Relaxed structures: SrZn3Sb3

One point defect at a time was put into SrZn3Sb3: Sr vacancy; Zn-on-Sb antisite; Zn interstitial. The perfect cell has 28 atoms. Its lattice was held, and the atoms relaxed.

SrZn3Sb3 (R-3), relaxed in r2SCAN+D3(BJ):
{"group": "R-3", "cell": {"a": 7.508, "c": 23.529}, "sites": [["Sb", "18f", 0.0011, 0.3199, 0.4113], ["Sr", "6c", 0, 0, 0.1662], ["Zn", "18f", 0.001, 0.3464, 0.6288]]}

A neutral Sr vacancy in SrZn3Sb3 (R-3), 28-atom cell, relaxed in r2SCAN:
{"group": "R3", "cell": {"a": 7.561, "c": 47.617}, "sites": [["Sb", "9b", 0.0001, 0.6552, 0.6268], ["Sb", "9b", 0.0014, 0.3481, 0.5398], ["Sb", "9b", 0.0015, 0.6789, 0.7948], ["Sb", "9b", 0.0106, 0.3434, 0.3718], ["Sr", "3a", 0, 0, 0.0832], ["Sr", "3a", 0, 0, 0.417], ["Sr", "3a", 0, 0, 0.583], ["Zn", "9b", 0.0005, 0.678, 0.5185], ["Zn", "9b", 0.0005, 0.6574, 0.6836], ["Zn", "9b", 0.0098, 0.3431, 0.3148], ["Zn", "9b", 0.01, 0.3346, 0.1499]]}

A neutral Sr vacancy in SrZn3Sb3 (R-3), 28-atom cell, relaxed in PBEsol:
{"group": "R3", "cell": {"a": 7.488, "c": 46.642}, "sites": [["Sb", "9b", 0.0001, 0.6489, 0.6251], ["Sb", "9b", 0.001, 0.683, 0.7946], ["Sb", "9b", 0.0012, 0.3536, 0.5415], ["Sb", "9b", 0.0158, 0.3487, 0.3721], ["Sr", "3a", 0, 0, 0.0832], ["Sr", "3a", 0, 0, 0.4169], ["Sr", "3a", 0, 0, 0.5831], ["Zn", "9b", 0.0004, 0.6839, 0.5191], ["Zn", "9b", 0.0004, 0.6526, 0.6829], ["Zn", "9b", 0.0136, 0.334, 0.1505], ["Zn", "9b", 0.0162, 0.3495, 0.3141]]}

A neutral Zn-on-Sb antisite in SrZn3Sb3 (R-3), 28-atom cell, relaxed in r2SCAN:
28
Lattice="-3.7807 -6.5484 0 -3.7807 6.5484 0 0 -4.3656 -15.8724" pbc="T T T"
Zn -5.053 -4.273 -15.011
Zn -1.253 -2.254 -14.959
Zn -4.901 0.024 -14.998
Sb -2.54 -4.444 -14.084
Sb -6.286 -2.075 -14.079
Sb -2.382 0.015 -14.078
Sr -3.727 2.22 -12.083
Sr -3.69 -2.18 -12.043
Sb -1.091 -2.064 -9.89
Sb -5.034 -4.25 -9.838
Zn -5.017 0.107 -9.202
Zn -2.594 -4.021 -8.853
Zn -2.328 0.05 -8.907
Zn -6.271 -2.193 -8.635
Zn -1.33 -2.218 -7.054
Zn -5.058 -4.423 -7.007
Zn -5.207 -0.251 -6.649
Sb -2.631 -0.051 -6.257
Sb -2.523 -4.468 -6.225
Sb -6.478 -2.429 -5.965
Sr -3.872 -6.545 -3.927
Sr -3.783 -2.236 -3.936
Sb -1.232 -2.282 -1.876
Sb -5.018 0.064 -1.896
Sb -5.157 -4.366 -1.841
Zn -2.618 -4.384 -0.969
Zn -6.282 -2.103 -0.966
Zn -2.503 -0.09 -0.984

A neutral Zn-on-Sb antisite in SrZn3Sb3 (R-3), 28-atom cell, relaxed in PBEsol:
28
Lattice="-3.7438 -6.4845 0 -3.7438 6.4845 0 0 -4.323 -15.5475" pbc="T T T"
Zn -5.031 -4.179 -14.77
Zn -4.85 0.056 -14.657
Zn -1.277 -2.241 -14.635
Sb -2.324 0.055 -13.761
Sb -2.58 -4.395 -13.724
Sb -6.252 -2.03 -13.745
Sr -3.733 2.182 -11.769
Sr -3.664 -2.055 -11.723
Sb -0.966 -1.898 -9.738
Sb -4.967 -4.144 -9.637
Zn -5.001 0.187 -8.935
Zn -2.455 -3.944 -8.829
Zn -2.403 0.103 -8.808
Zn -6.151 -2.112 -8.351
Zn -1.299 -2.221 -6.988
Zn -5.015 -4.426 -6.901
Zn -5.223 -0.445 -6.459
Sb -2.465 -4.513 -6.194
Sb -2.648 -0.105 -6.148
Sb -6.504 -2.598 -5.676
Sr -3.855 -6.488 -3.895
Sr -3.697 -2.285 -3.897
Sb -4.925 0.095 -1.953
Sb -5.125 -4.332 -1.823
Sb -1.186 -2.278 -1.84
Zn -2.596 -4.356 -0.935
Zn -6.174 -2.042 -0.949
Zn -2.464 -0.114 -0.922

A neutral Zn interstitial in SrZn3Sb3 (R-3), 28-atom cell, relaxed in r2SCAN:
29
Lattice="-3.7807 -6.5484 0 -3.7807 6.5484 0 0 -4.3656 -15.8724" pbc="T T T"
Zn -1.228 -2.135 -14.958
Zn -4.917 0.111 -15.005
Zn -4.99 -4.131 -14.71
Sb -2.394 0.136 -14.15
Sb -2.456 -4.325 -14.049
Sb -6.291 -1.95 -14.016
Sr -3.664 -2.091 -11.938
Sr -3.692 2.33 -11.884
Sb -5.179 0.069 -9.957
Sb -4.982 -4.312 -9.656
Sb -1.23 -2.019 -9.637
Zn -2.684 0.124 -9.019
Zn -2.429 -4.271 -8.945
Zn -6.253 -2.126 -8.841
Zn -5.084 -0.096 -7.268
Zn -5.06 -4.334 -6.909
Zn -1.261 -2.2 -6.896
Sb -2.437 -4.448 -6.089
Sb -6.301 -2.151 -6.055
Sb -2.621 0.052 -6.115
Zn -4.484 0.941 -4.385
Sr -3.919 -6.615 -3.911
Sr -3.781 -2.332 -3.936
Sb -1.253 -2.319 -1.865
Sb -4.977 0.078 -1.872
Sb -5.123 -4.408 -1.833
Zn -6.294 -2.158 -1.038
Zn -2.61 -4.402 -0.878
Zn -2.457 -0.106 -0.926

A neutral Zn interstitial in SrZn3Sb3 (R-3), 28-atom cell, relaxed in PBEsol:
29
Lattice="-3.7438 -6.4845 0 -3.7438 6.4845 0 0 -4.323 -15.5475" pbc="T T T"
Zn -4.809 0.135 -14.733
Zn -1.226 -2.095 -14.648
Zn -4.945 -3.986 -14.434
Sb -6.064 -6.296 -13.807
Sb -2.427 -4.287 -13.745
Sb -6.249 -1.824 -13.669
Sr -3.61 -2.061 -11.706
Sr -3.648 2.351 -11.634
Sb -5.203 0.086 -9.851
Sb -4.911 -4.285 -9.502
Sb -1.216 -1.95 -9.456
Zn -2.727 0.152 -8.862
Zn -2.379 -4.2 -8.732
Zn -6.174 -2.114 -8.679
Zn -5.045 -0.085 -7.166
Zn -4.975 -4.295 -6.778
Zn -1.251 -2.162 -6.745
Sb -2.606 0.063 -5.999
Sb -2.392 -4.407 -5.934
Sb -6.228 -2.137 -5.923
Zn -4.407 0.954 -4.223
Sr -3.868 -6.575 -3.832
Sr -3.762 -2.307 -3.837
Sb -1.216 -2.426 -1.894
Sb -5.13 -4.432 -1.83
Sb -4.952 0.014 -1.769
Zn -6.245 -2.203 -0.967
Zn -2.415 -0.223 -0.926
Zn -2.645 -4.402 -0.821

A neutral Zn interstitial in SrZn3Sb3 (R-3), 28-atom cell, relaxed in r2SCAN+D3(BJ):
29
Lattice="-3.7541 -6.5024 0 -3.7541 6.5024 0 0 -4.3349 -15.686" pbc="T T T"
Zn -1.231 -2.122 -14.784
Zn -4.862 0.114 -14.838
Zn -4.959 -4.066 -14.567
Sb -2.356 0.15 -13.958
Sb -2.445 -4.306 -13.868
Sb -6.261 -1.903 -13.826
Sr -3.637 -2.072 -11.803
Sr -3.664 2.321 -11.741
Sb -5.164 0.073 -9.861
Sb -4.929 -4.292 -9.572
Sb -1.211 -1.979 -9.549
Zn -2.682 0.135 -8.911
Zn -2.394 -4.221 -8.828
Zn -6.199 -2.123 -8.742
Zn -5.061 -0.104 -7.178
Zn -5.011 -4.314 -6.844
Zn -1.259 -2.179 -6.83
Sb -2.415 -4.415 -6.004
Sb -6.267 -2.163 -5.974
Sb -2.606 0.054 -6.039
Zn -4.415 0.993 -4.291
Sr -3.878 -6.575 -3.873
Sr -3.765 -2.305 -3.888
Sb -1.236 -2.345 -1.873
Sb -5.113 -4.4 -1.835
Sb -4.951 0.06 -1.829
Zn -6.255 -2.166 -1.005
Zn -2.619 -4.381 -0.855
Zn -2.435 -0.145 -0.914
